Tetragonal Mn3PtO from first principles

This crystal was built from Mn3PtN (Pm-3m) by replacing N by O.

Method
The geometry is from r2SCAN (VASP, 520 eV cutoff) under symmetry constraints. Values from PBEsol (VASP) follow a separate relaxation.

Computing times, on virtual CPUs of a shared AMD EPYC server
Method | k-points | One run
r2SCAN (VASP) | 9×9×4 | 3.3 min on 12 CPUs
PBEsol (VASP) | 9×9×4 | 2.7 min on 4 CPUs
TPSS (VASP) | 9×9×4 | 46 min on 4 CPUs
One run is the wall time to compute the 10-atom cell from scratch, at fixed geometry with those k-points, plus any analysis of its bands, orbitals and charges, which differs between methods.

A machine-learned potential finds that this structure, once disturbed, distorts and gains at least 19 meV per atom. r2SCAN tends to overstate a metal's moments. The formation energy's elemental references include antiferromagnetic fcc Mn. The density of states is a broadened average over interpolated bands, and can be 20% or more from the value at the Fermi level itself. Bulk Mn3PtO was computed with one antiparallel order, which can lower its symmetry. At its relaxed geometry under PBEsol, the parallel order ends about 130 meV per magnetic atom higher, and no other order was tried. That test may not hold for r2SCAN, which finds much larger moments.

Structure
data_Mn3PtO
_symmetry_space_group_name_H-M 'P-4m2'
_symmetry_Int_Tables_number 115
_cell_length_a 3.987
_cell_length_b 3.987
_cell_length_c 4.233
_cell_angle_alpha 90
_cell_angle_beta 90
_cell_angle_gamma 90
loop_
_atom_site_label
_atom_site_fract_x
_atom_site_fract_y
_atom_site_fract_z
O1 0.5 0.5 0.5
Mn1 0 0.5 0.4728
Mn2 0.5 0.5 0
Pt1 0 0 0

Properties
Method | Formation energy (eV/atom) | Volume per atom (Å³) | Density of states within 0.4 eV of E_F (states/eV per atom)
r2SCAN | −0.954 | 13.46 | 0.38
PBEsol | −0.566 | 11.86 | 0.96

It has no band gap in r2SCAN, and the states at the Fermi level are mainly Mn d.